Relaxed structures: UCoGe

In UCoGe, every U atom was replaced by Mn, Y or Zr. Each began in the structure of UCoGe, and the atoms and the lattice relaxed within its symmetry.

UCoGe (P63/mmc), spin-polarized, unstable to distortion according to a learned potential, relaxed in PBEsol (our DFT code):
{"group": "P6_3/mmc", "cell": {"a": 4.333, "c": 5.795}, "sites": [["Co", "2c", "1/3", "2/3", 0.25], ["Ge", "2d", "1/3", "2/3", 0.75], ["U", "2a", 0, 0, 0]]}

UCoGe (P63/mmc), spin-polarized, unstable to distortion according to a learned potential, relaxed in LDA (our DFT code):
{"group": "P6_3/mmc", "cell": {"a": 4.29, "c": 5.773}, "sites": [["Co", "2c", "1/3", "2/3", 0.25], ["Ge", "2d", "1/3", "2/3", 0.75], ["U", "2a", 0, 0, 0]]}

UCoGe (P63/mmc), spin-polarized, unstable to distortion according to a learned potential, relaxed in r2SCAN (VASP) (doubtful):
{"group": "P6_3/mmc", "cell": {"a": 4.425, "c": 5.861}, "sites": [["Co", "2c", "1/3", "2/3", 0.25], ["Ge", "2d", "1/3", "2/3", 0.75], ["U", "2a", 0, 0, 0]]}

YCoGe (P63/mmc), unstable to distortion according to a learned potential, relaxed in LDA (our DFT code):
{"group": "P6_3/mmc", "cell": {"a": 4.082, "c": 7.037}, "sites": [["Co", "2c", "1/3", "2/3", 0.25], ["Ge", "2d", "1/3", "2/3", 0.75], ["Y", "2a", 0, 0, 0]]}

YCoGe (P63/mmc), unstable to distortion according to a learned potential, relaxed in r2SCAN (VASP) (doubtful: it relaxed to a cell whose proportions differ from the given one's by over 8%):
{"group": "P6_3/mmc", "cell": {"a": 4.077, "c": 7.586}, "sites": [["Co", "2c", "1/3", "2/3", 0.25], ["Ge", "2d", "1/3", "2/3", 0.75], ["Y", "2a", 0, 0, 0]]}

ZrCoGe (P63/mmc), unstable to distortion according to a learned potential, relaxed in LDA (our DFT code):
{"group": "P6_3/mmc", "cell": {"a": 4.033, "c": 6.323}, "sites": [["Co", "2c", "1/3", "2/3", 0.25], ["Ge", "2d", "1/3", "2/3", 0.75], ["Zr", "2a", 0, 0, 0]]}

ZrCoGe (P63/mmc), unstable to distortion according to a learned potential, relaxed in mBEEF (VASP):
{"group": "P6_3/mmc", "cell": {"a": 4.043, "c": 6.46}, "sites": [["Co", "2c", "1/3", "2/3", 0.25], ["Ge", "2d", "1/3", "2/3", 0.75], ["Zr", "2a", 0, 0, 0]]}

ZrCoGe (P63/mmc), unstable to distortion according to a learned potential, relaxed in r2SCAN (VASP):
{"group": "P6_3/mmc", "cell": {"a": 4.081, "c": 6.457}, "sites": [["Co", "2c", "1/3", "2/3", 0.25], ["Ge", "2d", "1/3", "2/3", 0.75], ["Zr", "2a", 0, 0, 0]]}

YCoGe (P63/mmc), held on the lattice of UCoGe, spin-polarized, relaxed in PBEsol (our DFT code):
{"group": "P6_3/mmc", "cell": {"a": 4.333, "c": 5.794}, "sites": [["Co", "2c", "1/3", "2/3", 0.25], ["Ge", "2d", "1/3", "2/3", 0.75], ["Y", "2a", 0, 0, 0]]}

YCoGe (P63/mmc), held on the lattice of UCoGe, spin-polarized, relaxed in LDA (our DFT code):
{"group": "P6_3/mmc", "cell": {"a": 4.29, "c": 5.773}, "sites": [["Co", "2c", "1/3", "2/3", 0.25], ["Ge", "2d", "1/3", "2/3", 0.75], ["Y", "2a", 0, 0, 0]]}

YCoGe (P63/mmc), held on the lattice of UCoGe, spin-polarized, relaxed in r2SCAN (VASP) (doubtful):
{"group": "P6_3/mmc", "cell": {"a": 4.426, "c": 5.862}, "sites": [["Co", "2c", "1/3", "2/3", 0.25], ["Ge", "2d", "1/3", "2/3", 0.75], ["Y", "2a", 0, 0, 0]]}
